Relaxed structures: K4TlInCl6

Biaxial strain was applied to K4TlInCl6 in the (010) plane. Positive strain is tensile. Indices refer to the conventional cell of the ordered crystal (C2/m). The atoms and the rest of the lattice relaxed, so that the only stress is the imposed one.

K4TlInCl6 (C2/m), +0.5% biaxial strain in the (010) plane, relaxed in HSE06:
{"group": "C2/m", "cell": {"a": 7.861, "b": 13.547, "c": 7.861, "beta": 109.43}, "sites": [["Cl", "4i", 0.2488, 0, 0.7512], ["Cl", "8j", 0.2492, 0.1713, 0.2495], ["In", "2a", 0, 0, 0], ["K", "4g", 0, 0.3345, 0], ["K", "4h", 0, 0.1655, 0.5], ["Tl", "2d", 0, 0.5, 0.5]]}

K4TlInCl6 (C2/m), +0.5% biaxial strain in the (010) plane, relaxed in PBEsol:
{"group": "C2/m", "cell": {"a": 7.699, "b": 13.274, "c": 7.699, "beta": 109.43}, "sites": [["Cl", "4i", 0.2486, 0, 0.7512], ["Cl", "8j", 0.249, 0.1699, 0.2493], ["In", "2a", 0, 0, 0], ["K", "4g", 0, 0.3348, 0], ["K", "4h", 0, 0.1653, 0.5], ["Tl", "2d", 0, 0.5, 0.5]]}

K4TlInCl6 (C2/m), +0.5% biaxial strain in the (010) plane, relaxed in r2SCAN:
{"group": "C2/m", "cell": {"a": 7.781, "b": 13.439, "c": 7.782, "beta": 109.55}, "sites": [["Cl", "4i", 0.2488, 0, 0.7511], ["Cl", "8j", 0.2493, 0.1716, 0.2495], ["In", "2a", 0, 0, 0], ["K", "4g", 0, 0.3349, 0], ["K", "4h", 0, 0.1651, 0.5], ["Tl", "2d", 0, 0.5, 0.5]]}

K4TlInCl6 (C2/m), +1% biaxial strain in the (010) plane, relaxed in HSE06:
{"group": "C2/m", "cell": {"a": 7.9, "b": 13.49, "c": 7.9, "beta": 109.43}, "sites": [["Cl", "4i", 0.2489, 0, 0.7511], ["Cl", "8j", 0.2492, 0.1712, 0.2495], ["In", "2a", 0, 0, 0], ["K", "4g", 0, 0.3344, 0], ["K", "4h", 0, 0.1655, 0.5], ["Tl", "2d", 0, 0.5, 0.5]]}

K4TlInCl6 (C2/m), +1% biaxial strain in the (010) plane, relaxed in PBEsol:
{"group": "C2/m", "cell": {"a": 7.737, "b": 13.215, "c": 7.737, "beta": 109.43}, "sites": [["Cl", "4i", 0.2487, 0, 0.7511], ["Cl", "8j", 0.249, 0.1698, 0.2492], ["In", "2a", 0, 0, 0], ["K", "4g", 0, 0.3347, 0], ["K", "4h", 0, 0.1654, 0.5], ["Tl", "2d", 0, 0.5, 0.5]]}

K4TlInCl6 (C2/m), +1% biaxial strain in the (010) plane, relaxed in r2SCAN:
{"group": "C2/m", "cell": {"a": 7.82, "b": 13.379, "c": 7.82, "beta": 109.55}, "sites": [["Cl", "4i", 0.2489, 0, 0.751], ["Cl", "8j", 0.2493, 0.1715, 0.2495], ["In", "2a", 0, 0, 0], ["K", "4g", 0, 0.3348, 0], ["K", "4h", 0, 0.1652, 0.5], ["Tl", "2d", 0, 0.5, 0.5]]}

K4TlInCl6 (C2/m), +1.5% biaxial strain in the (010) plane, relaxed in HSE06:
{"group": "C2/m", "cell": {"a": 7.939, "b": 13.433, "c": 7.939, "beta": 109.43}, "sites": [["Cl", "4i", 0.249, 0, 0.751], ["Cl", "8j", 0.2492, 0.1711, 0.2495], ["In", "2a", 0, 0, 0], ["K", "4g", 0, 0.3344, 0], ["K", "4h", 0, 0.1656, 0.5], ["Tl", "2d", 0, 0.5, 0.5]]}

K4TlInCl6 (C2/m), +1.5% biaxial strain in the (010) plane, relaxed in PBEsol:
{"group": "C2/m", "cell": {"a": 7.776, "b": 13.157, "c": 7.776, "beta": 109.43}, "sites": [["Cl", "4i", 0.2488, 0, 0.751], ["Cl", "8j", 0.2489, 0.1697, 0.2492], ["In", "2a", 0, 0, 0], ["K", "4g", 0, 0.3347, 0], ["K", "4h", 0, 0.1654, 0.5], ["Tl", "2d", 0, 0.5, 0.5]]}

K4TlInCl6 (C2/m), +1.5% biaxial strain in the (010) plane, relaxed in r2SCAN:
{"group": "C2/m", "cell": {"a": 7.859, "b": 13.32, "c": 7.859, "beta": 109.55}, "sites": [["Cl", "4i", 0.249, 0, 0.7509], ["Cl", "8j", 0.2492, 0.1714, 0.2495], ["In", "2a", 0, 0, 0], ["K", "4g", 0, 0.3348, 0], ["K", "4h", 0, 0.1652, 0.5], ["Tl", "2d", 0, 0.5, 0.5]]}

K4TlInCl6 (C2/m), +1.5% biaxial strain in the (010) plane, other dimensions held, relaxed in HSE06:
{"group": "C2/m", "cell": {"a": 7.939, "b": 13.605, "c": 7.939, "beta": 109.43}, "sites": [["Cl", "4i", 0.2489, 0, 0.7511], ["Cl", "8j", 0.2492, 0.171, 0.2495], ["In", "2a", 0, 0, 0], ["K", "4g", 0, 0.3343, 0], ["K", "4h", 0, 0.1656, 0.5], ["Tl", "2d", 0, 0.5, 0.5]]}

K4TlInCl6 (C2/m), +1.5% biaxial strain in the (010) plane, other dimensions held, relaxed in PBEsol:
{"group": "C2/m", "cell": {"a": 7.776, "b": 13.333, "c": 7.776, "beta": 109.43}, "sites": [["Cl", "4i", 0.2487, 0, 0.7512], ["Cl", "8j", 0.249, 0.1694, 0.2493], ["In", "2a", 0, 0, 0], ["K", "4g", 0, 0.3346, 0], ["K", "4h", 0, 0.1654, 0.5], ["Tl", "2d", 0, 0.5, 0.5]]}

K4TlInCl6 (C2/m), +1.5% biaxial strain in the (010) plane, other dimensions held, relaxed in r2SCAN:
{"group": "C2/m", "cell": {"a": 7.859, "b": 13.5, "c": 7.859, "beta": 109.55}, "sites": [["Cl", "4i", 0.2489, 0, 0.751], ["Cl", "8j", 0.2493, 0.1713, 0.2496], ["In", "2a", 0, 0, 0], ["K", "4g", 0, 0.3347, 0], ["K", "4h", 0, 0.1653, 0.5], ["Tl", "2d", 0, 0.5, 0.5]]}
